Relaxed structures: Fe2CoAu

Films of Fe2CoAu with (110) faces were cut to different thicknesses. Each has the bulk's composition, and bare surfaces. Indices refer to the conventional cell of the ordered crystal (Pmmm). The in-plane lattice was held at the bulk's, and all atoms relaxed.

The (110) surface of Fe2CoAu (Pmmm), 4.3 Å film, spin-polarized, relaxed in PBE (VASP):
8
Lattice="5.5024 0 0 0 4.4565 0 0 0 15.1655" pbc="T T F"
Au 2.751 0.581 6.199
Co 0 0.536 6.483
Fe 1.251 2.81 6.75
Fe 4.251 2.81 6.75
Fe 1.251 0.979 8.415
Fe 4.251 0.979 8.415
Co 0 3.253 8.683
Au 2.751 3.208 8.966

The (110) surface of Fe2CoAu (Pmmm), 6.5 Å film, spin-polarized, relaxed in PBE (VASP):
12
Lattice="5.5024 0 0 0 4.4565 0 0 0 17.3311" pbc="T T F"
Au 2.751 0.934 6.398
Fe 1.168 3.153 6.486
Fe 4.334 3.153 6.486
Co 0 0.919 6.687
Fe 1.267 1.041 8.666
Fe 4.235 1.041 8.666
Co 0 3.269 8.666
Au 2.751 3.269 8.666
Co 0 1.162 10.644
Fe 1.168 3.385 10.845
Fe 4.334 3.385 10.845
Au 2.751 1.147 10.933

The (110) surface of Fe2CoAu (Pmmm), 8.7 Å film, spin-polarized, relaxed in PBE (VASP):
16
Lattice="5.5024 0 0 0 4.4565 0 0 0 19.4966" pbc="T T F"
Au 2.751 0.817 6.277
Co 0 0.747 6.508
Fe 1.221 3.026 6.686
Fe 4.281 3.026 6.686
Fe 1.22 1.334 8.472
Fe 4.283 1.334 8.472
Co 0 3.557 8.803
Au 2.751 3.569 8.807
Co 0 1.273 10.694
Au 2.751 1.261 10.689
Fe 1.22 3.496 11.024
Fe 4.283 3.496 11.024
Fe 1.221 1.804 12.81
Fe 4.281 1.804 12.81
Co 0 4.083 12.988
Au 2.751 4.013 13.22
